Crystal record: In3GaN3Sb (Amm2)

This crystal was derived from In3GaP3Sb (Amm2; itself made from InP by substitution) by replacing P by N.

Structure relaxed by r2SCAN in a DFT program. Relaxed separately: the hybrid HSE06 and PBEsol.

Computing times, on virtual CPUs of a shared AMD EPYC server
Method | k-points | One run
r2SCAN | 9×5×5 | 64 s on 1 CPU
PBEsol | 9×5×5 | 50 s on 1 CPU
r2SCAN+SOC | 9×5×5 | 2.1 min on 1 CPU
HSE06 | 9×5×5 | 70 s on 4 CPUs
One run is the wall time to compute the 8-atom cell from scratch, at fixed geometry with those k-points, plus any analysis of its bands, orbitals and charges, which differs between methods.

HSE06 tends to make a metal's bands too wide and its moments too large, so a GGA is often nearer to measurement. The density of states is a broadened average over interpolated bands, and can be 20% or more from the value at the Fermi level itself.

Property | Method and value
Formation energy (eV/atom) | r2SCAN gives 0.093, HSE06 gives 0.228, PBEsol gives 0.168
Volume per atom (Å³) | r2SCAN gives 18.61, HSE06 gives 18.49, PBEsol gives 18.42
Bulk modulus (GPa) | r2SCAN gives 90, HSE06 gives 93, PBEsol gives 88
Density of states at E_F (states/eV per atom) | r2SCAN gives 0.10, HSE06 gives 0.09, PBEsol gives 0.12
Shear modulus (GPa) | r2SCAN gives 35, HSE06 gives 37, PBEsol gives 30
Debye temperature from elasticity (K) | r2SCAN gives 292, HSE06 gives 303, PBEsol gives 270

It has no band gap in r2SCAN. It has none in HSE06 either. The tight-binding model GFN1-xTB has no result, as it failed a test of convergence.

At 0 K, PBEsol finds no imaginary vibration at the zone centre. In r2SCAN it is unstable against its elements.

The crystal is orthorhombic (Amm2). Its primitive cell in extended XYZ format, in Å:
8
Lattice="3.6735 0 0 0 3.7576 5.3915 0 -3.7576 5.3915" pbc="T T T"
N 1.837 2.029 6.698
N 0 0 4.069
N 1.837 -2.029 6.698
Ga 1.837 0 0.413
In 0 1.606 2.523
In 1.837 0 5.348
In 0 -1.606 2.523
Sb 0 0 9.469